Relaxed structures: RuB

In RuB, every Ru atom was replaced by Rh, Os or Ir. Each began in the structure of RuB, and the atoms and the lattice relaxed within its symmetry.

RuB (Immm), relaxed in vdW-DF-C09 (SIESTA):
{"group": "Immm", "cell": {"a": 2.892, "b": 4.958, "c": 5.725}, "sites": [["B", "4g", 0, 0.3152, 0], ["Ru", "4i", 0, 0, 0.2519]]}

RhB (Immm), relaxed in r2SCAN (our DFT code):
{"group": "Immm", "cell": {"a": 3.146, "b": 4.956, "c": 5.49}, "sites": [["B", "4g", 0, 0.3196, 0], ["Rh", "4i", 0, 0, 0.2569]]}

RhB (Immm), relaxed in PBEsol (our DFT code):
{"group": "Immm", "cell": {"a": 3.074, "b": 5.005, "c": 5.46}, "sites": [["B", "4g", 0, 0.3202, 0], ["Rh", "4i", 0, 0, 0.2556]]}

RhB (Immm), relaxed in r2SCAN+SOC (our DFT code):
{"group": "Immm", "cell": {"a": 3.146, "b": 4.954, "c": 5.491}, "sites": [["B", "4g", 0, 0.3195, 0], ["Rh", "4i", 0, 0, 0.2569]]}

RhB (Immm), relaxed in vdW-DF-C09 (SIESTA):
{"group": "Immm", "cell": {"a": 3.027, "b": 5.108, "c": 5.488}, "sites": [["B", "4g", 0, 0.3193, 0], ["Rh", "4i", 0, 0, 0.2536]]}

OsB (Immm), relaxed in r2SCAN (our DFT code):
{"group": "Immm", "cell": {"a": 2.923, "b": 4.972, "c": 5.78}, "sites": [["B", "4g", 0, 0.3157, 0], ["Os", "4i", 0, 0, 0.2527]]}

OsB (Immm), relaxed in PBEsol (our DFT code):
{"group": "Immm", "cell": {"a": 2.904, "b": 4.966, "c": 5.768}, "sites": [["B", "4g", 0, 0.3161, 0], ["Os", "4i", 0, 0, 0.2522]]}

OsB (Immm), relaxed in r2SCAN+SOC (our DFT code):
{"group": "Immm", "cell": {"a": 2.922, "b": 4.972, "c": 5.778}, "sites": [["B", "4g", 0, 0.3156, 0], ["Os", "4i", 0, 0, 0.2528]]}

OsB (Immm), relaxed in vdW-DF-C09 (SIESTA):
{"group": "Immm", "cell": {"a": 2.911, "b": 4.996, "c": 5.799}, "sites": [["B", "4g", 0, 0.3145, 0], ["Os", "4i", 0, 0, 0.252]]}

IrB (Immm), relaxed in r2SCAN (our DFT code):
{"group": "Immm", "cell": {"a": 3.253, "b": 4.969, "c": 5.481}, "sites": [["B", "4g", 0, 0.32, 0], ["Ir", "4i", 0, 0, 0.2559]]}

IrB (Immm), relaxed in PBEsol (our DFT code):
{"group": "Immm", "cell": {"a": 3.201, "b": 5.006, "c": 5.458}, "sites": [["B", "4g", 0, 0.3209, 0], ["Ir", "4i", 0, 0, 0.2553]]}

IrB (Immm), relaxed in r2SCAN+SOC (our DFT code):
{"group": "Immm", "cell": {"a": 3.255, "b": 4.972, "c": 5.478}, "sites": [["B", "4g", 0, 0.3202, 0], ["Ir", "4i", 0, 0, 0.2556]]}
